Relaxed structures: Ba3Sr2In4

In Ba3Sr2In4, one Sr atom in 8 was replaced by Na, K or Hf. All runs used one cell of 36 atoms, in which the atoms and the lattice relaxed.

Na substituting for Sr in Ba3Sr2In4 (P-3m1), 1 in 8, relaxed in r2SCAN:
{"group": "P3m1", "cell": {"a": 11.896, "c": 11.107}, "sites": [["Ba", "1a", 0, 0, 0.5868], ["Ba", "1b", "1/3", "2/3", 0.4091], ["Ba", "1c", "2/3", "1/3", 0.9966], ["Ba", "3d", 0.0056, 0.5028, 0.5905], ["Ba", "3d", 0.1661, 0.3322, 0.9978], ["Ba", "3d", 0.3358, 0.1679, 0.4144], ["In", "1a", 0, 0, 0.8972], ["In", "1b", "1/3", "2/3", 0.0804], ["In", "1c", "2/3", "1/3", 0.3382], ["In", "1c", "2/3", "1/3", 0.6267], ["In", "3d", 0.0085, 0.5042, 0.9028], ["In", "3d", 0.1641, 0.3281, 0.6522], ["In", "3d", 0.166, 0.3319, 0.3617], ["In", "3d", 0.3365, 0.1683, 0.1017], ["Na", "1b", "1/3", "2/3", 0.7872], ["Sr", "1a", 0, 0, 0.2107], ["Sr", "3d", 0.0035, 0.5017, 0.2098], ["Sr", "3d", 0.3376, 0.1688, 0.7914]]}

Na substituting for Sr in Ba3Sr2In4 (P-3m1), 1 in 8, relaxed in PBEsol:
{"group": "P3m1", "cell": {"a": 11.657, "c": 10.869}, "sites": [["Ba", "1a", 0, 0, 0.4172], ["Ba", "1b", "1/3", "2/3", 0.589], ["Ba", "1c", "2/3", "1/3", 0.0083], ["Ba", "3d", 0.0056, 0.5028, 0.4141], ["Ba", "3d", 0.1654, 0.3308, 0.9992], ["Ba", "3d", 0.3365, 0.1683, 0.5816], ["In", "1a", 0, 0, 0.1068], ["In", "1b", "1/3", "2/3", 0.9187], ["In", "1c", "2/3", "1/3", 0.3683], ["In", "1c", "2/3", "1/3", 0.6687], ["In", "3d", 0.0125, 0.5062, 0.1016], ["In", "3d", 0.1649, 0.3297, 0.3403], ["In", "3d", 0.1656, 0.3313, 0.6428], ["In", "3d", 0.3381, 0.1691, 0.8942], ["Na", "1b", "1/3", "2/3", 0.2162], ["Sr", "1a", 0, 0, 0.7897], ["Sr", "3d", 0.0043, 0.5022, 0.7909], ["Sr", "3d", 0.3381, 0.1691, 0.2076]]}

K substituting for Sr in Ba3Sr2In4 (P-3m1), 1 in 8, relaxed in r2SCAN:
{"group": "P3m1", "cell": {"a": 11.954, "c": 11.194}, "sites": [["Ba", "1a", 0, 0, 0.4148], ["Ba", "1b", "1/3", "2/3", 0.0048], ["Ba", "1c", "2/3", "1/3", 0.5933], ["Ba", "3d", 0.1676, 0.3351, 0.594], ["Ba", "3d", 0.3294, 0.1647, 0.9999], ["Ba", "3d", 0.5005, 0.0009, 0.4115], ["In", "1a", 0, 0, 0.1032], ["In", "1b", "1/3", "2/3", 0.3622], ["In", "1b", "1/3", "2/3", 0.6479], ["In", "1c", "2/3", "1/3", 0.9072], ["In", "3d", 0.1706, 0.3413, 0.9082], ["In", "3d", 0.332, 0.166, 0.3512], ["In", "3d", 0.3393, 0.1696, 0.626], ["In", "3d", 0.5001, 0.0001, 0.0959], ["K", "1a", 0, 0, 0.7879], ["Sr", "1c", "2/3", "1/3", 0.2111], ["Sr", "3d", 0.1675, 0.335, 0.2132], ["Sr", "3d", 0.501, 0.002, 0.7893]]}

K substituting for Sr in Ba3Sr2In4 (P-3m1), 1 in 8, relaxed in PBEsol:
{"group": "P3m1", "cell": {"a": 11.713, "c": 10.916}, "sites": [["Ba", "1a", 0, 0, 0.4261], ["Ba", "1b", "1/3", "2/3", 0.0113], ["Ba", "1c", "2/3", "1/3", 0.5863], ["Ba", "3d", 0.1692, 0.3384, 0.586], ["Ba", "3d", 0.3266, 0.1633, 0.9965], ["Ba", "3d", 0.5018, 0.0036, 0.4136], ["In", "1a", 0, 0, 0.1164], ["In", "1b", "1/3", "2/3", 0.3678], ["In", "1b", "1/3", "2/3", 0.6706], ["In", "1c", "2/3", "1/3", 0.9024], ["In", "3d", 0.1731, 0.3461, 0.8992], ["In", "3d", 0.3303, 0.1652, 0.3429], ["In", "3d", 0.3368, 0.1684, 0.6365], ["In", "3d", 0.5016, 0.0032, 0.0982], ["K", "1a", 0, 0, 0.7924], ["Sr", "1c", "2/3", "1/3", 0.2085], ["Sr", "3d", 0.1683, 0.3366, 0.2106], ["Sr", "3d", 0.5028, 0.0056, 0.7891]]}

Hf substituting for Sr in Ba3Sr2In4 (P-3m1), 1 in 8, relaxed in r2SCAN:
{"group": "P3m1", "cell": {"a": 11.762, "c": 11.147}, "sites": [["Ba", "1a", 0, 0, 0.3995], ["Ba", "1b", "1/3", "2/3", 0.6012], ["Ba", "1c", "2/3", "1/3", 0.004], ["Ba", "3d", 0.0026, 0.5013, 0.4312], ["Ba", "3d", 0.1623, 0.3246, 0.9839], ["Ba", "3d", 0.3386, 0.1693, 0.5872], ["Hf", "1b", "1/3", "2/3", 0.2405], ["In", "1a", 0, 0, 0.0813], ["In", "1b", "1/3", "2/3", 0.9641], ["In", "1c", "2/3", "1/3", 0.3621], ["In", "1c", "2/3", "1/3", 0.6598], ["In", "3d", 0.0573, 0.5286, 0.1246], ["In", "3d", 0.1645, 0.329, 0.6323], ["In", "3d", 0.1843, 0.3686, 0.3157], ["In", "3d", 0.3254, 0.1627, 0.8924], ["Sr", "1a", 0, 0, 0.7703], ["Sr", "3d", 0.0047, 0.5024, 0.8052], ["Sr", "3d", 0.3412, 0.1706, 0.1999]]}

Hf substituting for Sr in Ba3Sr2In4 (P-3m1), 1 in 8, relaxed in PBEsol:
{"group": "P3m1", "cell": {"a": 11.548, "c": 10.865}, "sites": [["Ba", "1a", 0, 0, 0.0095], ["Ba", "1b", "1/3", "2/3", 0.4039], ["Ba", "1c", "2/3", "1/3", 0.5982], ["Ba", "3d", 0.0098, 0.5049, 0.9837], ["Ba", "3d", 0.1632, 0.3265, 0.5818], ["Ba", "3d", 0.3368, 0.1684, 0.4322], ["Hf", "1c", "2/3", "1/3", 0.2402], ["In", "1a", 0, 0, 0.3608], ["In", "1a", 0, 0, 0.6693], ["In", "1b", "1/3", "2/3", 0.088], ["In", "1c", "2/3", "1/3", 0.9588], ["In", "3d", 0.0046, 0.5023, 0.6313], ["In", "3d", 0.1681, 0.3363, 0.8894], ["In", "3d", 0.3864, 0.1932, 0.1241], ["In", "3d", 0.5144, 0.0289, 0.3186], ["Sr", "1b", "1/3", "2/3", 0.7723], ["Sr", "3d", 0.1633, 0.3267, 0.2018], ["Sr", "3d", 0.3413, 0.1706, 0.8036]]}
